Relaxed structures: Ti3CN2

One point defect at a time was put into Ti3CN2: C vacancy; Ti vacancy (next to 6 N); Ti vacancy (next to 3 C and 3 N). The perfect cell has 24 atoms. Its lattice was held, and the atoms relaxed.

A neutral Ti vacancy (next to 3 C and 3 N) in Ti3CN2 (P-3m1), 24-atom cell, relaxed in r2SCAN (VASP):
{"group": "P3m1", "cell": {"a": 6.04, "c": 7.398}, "sites": [["C", "1b", "1/3", "2/3", 0.499], ["C", "3d", 0.341, 0.1705, 0.5047], ["N", "1a", 0, 0, 0.8391], ["N", "1c", "2/3", "1/3", 0.1657], ["N", "3d", 0.1728, 0.3456, 0.1518], ["N", "3d", 0.5009, 0.0018, 0.8388], ["Ti", "1b", "1/3", "2/3", 0.9931], ["Ti", "1c", "2/3", "1/3", 0.6708], ["Ti", "3d", 0.1635, 0.327, 0.6563], ["Ti", "3d", 0.3248, 0.1624, 0.011], ["Ti", "3d", 0.5013, 0.0026, 0.3365]]}
